Relaxed structures: Hg4PbSiP4

Hydrostatic pressure was applied to Hg4PbSiP4. The atoms and the lattice relaxed at each pressure.

Hg4PbSiP4 (Amm2), at 1 GPa, relaxed in PBEsol (Quantum ESPRESSO) (doubtful):
{"group": "Amm2", "cell": {"a": 9.526, "b": 3.198, "c": 14.8}, "sites": [["Hg", "2a", 0, 0, 0.6444], ["Hg", "2b", 0.5, 0, 0.3423], ["Hg", "4c", 0.2688, 0, 0.0304], ["P", "4c", 0.1844, 0, 0.7798], ["P", "4c", 0.3041, 0, 0.219], ["Pb", "2a", 0, 0, 0.4459], ["Si", "2b", 0.5, 0, 0.5091]]}

Hg4PbSiP4 (Amm2), at 2 GPa, relaxed in PBEsol (Quantum ESPRESSO):
{"group": "Amm2", "cell": {"a": 10.519, "b": 3.145, "c": 12.632}, "sites": [["Hg", "2a", 0, 0, 0.6611], ["Hg", "2b", 0.5, 0, 0.3526], ["Hg", "4c", 0.27, 0, 0.9997], ["P", "4c", 0.1999, 0, 0.7838], ["P", "4c", 0.3155, 0, 0.2148], ["Pb", "2a", 0, 0, 0.4363], ["Si", "2b", 0.5, 0, 0.5533]]}

Hg4PbSiP4 (Amm2), at 3 GPa, relaxed in PBEsol (Quantum ESPRESSO):
{"group": "Amm2", "cell": {"a": 10.62, "b": 3.264, "c": 11.313}, "sites": [["Hg", "2a", 0, 0, 0.6214], ["Hg", "2b", 0.5, 0, 0.4132], ["Hg", "4c", 0.2566, 0, 0.9946], ["P", "4c", 0.2073, 0, 0.7755], ["P", "4c", 0.3426, 0, 0.2034], ["Pb", "2a", 0, 0, 0.3701], ["Si", "2b", 0.5, 0, 0.6483]]}

Hg4PbSiP4 (Amm2), at 4 GPa, relaxed in PBEsol (Quantum ESPRESSO):
{"group": "Amm2", "cell": {"a": 10.544, "b": 3.247, "c": 11.299}, "sites": [["Hg", "2a", 0, 0, 0.6236], ["Hg", "2b", 0.5, 0, 0.4121], ["Hg", "4c", 0.256, 0, 0.9944], ["P", "4c", 0.2064, 0, 0.7745], ["P", "4c", 0.3426, 0, 0.2035], ["Pb", "2a", 0, 0, 0.3731], ["Si", "2b", 0.5, 0, 0.6464]]}
